Relaxed structures: KNbS2

In KNbS2, every S atom was replaced by Se or Te. Each began in the structure of KNbS2, and the atoms and the lattice relaxed within its symmetry.

KNbS2 (P63/mmc), relaxed in r2SCAN (VASP):
{"group": "P6_3/mmc", "cell": {"a": 3.461, "c": 15.544}, "sites": [["K", "2a", 0, 0, 0], ["Nb", "2b", 0, 0, 0.25], ["S", "4f", "1/3", "2/3", 0.1513]]}

KNbS2 (P63/mmc), relaxed in BEEF-vdW (VASP):
{"group": "P6_3/mmc", "cell": {"a": 3.482, "c": 15.688}, "sites": [["K", "2a", 0, 0, 0], ["Nb", "2b", 0, 0, 0.25], ["S", "4f", "1/3", "2/3", 0.1517]]}

KNbSe2 (P63/mmc), relaxed in r2SCAN (VASP):
{"group": "P6_3/mmc", "cell": {"a": 3.612, "c": 16.239}, "sites": [["K", "2a", 0, 0, 0], ["Nb", "2b", 0, 0, 0.25], ["Se", "4f", "1/3", "2/3", 0.1502]]}

KNbSe2 (P63/mmc), relaxed in PBEsol (VASP):
{"group": "P6_3/mmc", "cell": {"a": 3.562, "c": 16.162}, "sites": [["K", "2a", 0, 0, 0], ["Nb", "2b", 0, 0, 0.25], ["Se", "4f", "1/3", "2/3", 0.15]]}

KNbSe2 (P63/mmc), relaxed in BEEF-vdW (VASP):
{"group": "P6_3/mmc", "cell": {"a": 3.642, "c": 16.471}, "sites": [["K", "2a", 0, 0, 0], ["Nb", "2b", 0, 0, 0.25], ["Se", "4f", "1/3", "2/3", 0.1508]]}

KNbTe2 (P63/mmc), relaxed in PBEsol (VASP):
{"group": "P6_3/mmc", "cell": {"a": 3.795, "c": 17.454}, "sites": [["K", "2a", 0, 0, 0], ["Nb", "2b", 0, 0, 0.25], ["Te", "4f", "1/3", "2/3", 0.1502]]}

KNbTe2 (P63/mmc), relaxed in BEEF-vdW (VASP):
{"group": "P6_3/mmc", "cell": {"a": 3.892, "c": 17.766}, "sites": [["K", "2a", 0, 0, 0], ["Nb", "2b", 0, 0, 0.25], ["Te", "4f", "1/3", "2/3", 0.1513]]}

KNbSe2 (P63/mmc), held on the lattice of KNbS2, relaxed in r2SCAN (VASP):
{"group": "P6_3/mmc", "cell": {"a": 3.461, "c": 15.545}, "sites": [["K", "2a", 0, 0, 0], ["Nb", "2b", 0, 0, 0.25], ["Se", "4f", "1/3", "2/3", 0.1457]]}

KNbSe2 (P63/mmc), held on the lattice of KNbS2, relaxed in PBEsol (VASP):
{"group": "P6_3/mmc", "cell": {"a": 3.418, "c": 15.427}, "sites": [["K", "2a", 0, 0, 0], ["Nb", "2b", 0, 0, 0.25], ["Se", "4f", "1/3", "2/3", 0.1451]]}

KNbSe2 (P63/mmc), held on the lattice of KNbS2, relaxed in BEEF-vdW (VASP):
{"group": "P6_3/mmc", "cell": {"a": 3.482, "c": 15.688}, "sites": [["K", "2a", 0, 0, 0], ["Nb", "2b", 0, 0, 0.25], ["Se", "4f", "1/3", "2/3", 0.1458]]}
